Relaxed structures: Sn5Si9

In Sn5Si9, one Si atom in 27 (site 4 of 9) was replaced by B or Ga. All runs used one cell of 42 atoms, in which the atoms and the lattice relaxed.

B substituting for Si (site 4 of 9) in Sn5Si9 (Cm), 1 in 27, relaxed in PBE:
42
Lattice="-0.0002 -7.1599 -0.0002 6.1988 -3.5802 0.0001 -0.0006 2.3866 23.7844" pbc="T T T"
Si 2.066 -5.962 1.667
Si 6.194 -5.969 1.668
Si 4.137 -2.389 1.668
Si 4.12 -7.168 2.37
Si 2.066 -3.566 2.369
Si 0.013 -0.008 2.37
Sn 4.079 -7.19 4.999
Sn 2.066 -3.518 4.999
Sn 0.053 -0.03 4.999
Si 0 -4.773 5.909
Si 4.132 -4.773 5.909
Si 2.066 -1.193 6.177
Si 0 -4.772 8.239
Si 4.132 -4.772 8.239
B 2.066 -1.192 8.192
Sn 2.066 -6.195 9.023
Sn 0.198 -2.272 9.023
Sn 3.934 -2.272 9.023
Si 2.066 -5.984 11.644
Si 0.015 -2.378 11.644
Si 4.117 -2.378 11.644
Sn 4.14 -7.156 12.608
Sn 2.066 -3.589 12.608
Sn 6.19 -3.576 12.608
Sn 4.14 -7.156 15.468
Sn 2.066 -3.588 15.468
Sn 6.19 -3.576 15.468
Si 0 -4.774 16.447
Si 4.131 -4.774 16.448
Si 2.066 -1.193 16.425
Si 0 -4.775 18.792
Si 4.131 -4.775 18.792
Si 2.066 -1.193 18.774
Sn 0.002 -2.386 19.748
Sn 4.129 -2.386 19.748
Sn 2.066 -5.971 19.755
Si 2.065 -5.968 22.387
Si 0 -2.386 22.376
Si 4.131 -2.386 22.376
Si 4.136 -7.162 23.079
Si 2.065 -3.575 23.079
Si 6.193 -3.582 23.079

Ga substituting for Si (site 4 of 9) in Sn5Si9 (Cm), 1 in 27, relaxed in PBE:
42
Lattice="-0.0002 -7.2138 -0.0002 6.2456 -3.6071 0.0001 -0.0006 2.4045 23.9881" pbc="T T T"
Si 2.082 -6.016 1.618
Si 0.004 -2.402 1.618
Si 4.159 -2.403 1.618
Si 4.174 -7.208 2.31
Si 2.082 -3.619 2.311
Si 6.235 -3.601 2.31
Sn 4.17 -7.209 4.944
Sn 2.082 -3.614 4.944
Sn 6.239 -3.602 4.944
Si 2.082 -1.201 5.848
Si 0 -4.808 5.932
Si 4.164 -4.809 5.932
Ga 2.082 -1.201 8.223
Si -0.001 -4.808 8.286
Si 4.164 -4.808 8.286
Sn 2.081 -6.013 9.249
Sn 0.001 -2.404 9.25
Sn 4.162 -2.404 9.25
Si 2.081 -5.993 11.86
Si 6.229 -6.021 11.861
Si 4.179 -2.414 11.861
Sn 4.151 -7.221 12.808
Sn 2.081 -3.594 12.809
Sn 0.012 -0.007 12.809
Sn 4.158 -7.217 15.671
Sn 2.081 -3.602 15.671
Sn 0.005 -0.003 15.671
Si 6.244 -8.417 16.614
Si 4.164 -4.81 16.614
Si 2.081 -1.204 16.63
Si 6.244 -8.417 18.965
Si 4.164 -4.81 18.965
Si 2.081 -1.204 18.977
Sn 2.081 -6.01 19.91
Sn 6.243 -6.014 19.916
Sn 4.165 -2.407 19.916
Si 2.081 -6.011 22.538
Si 6.244 -6.012 22.547
Si 4.164 -2.405 22.547
Si 4.159 -7.212 23.235
Si 2.081 -3.611 23.235
Si 0.003 0.002 23.235
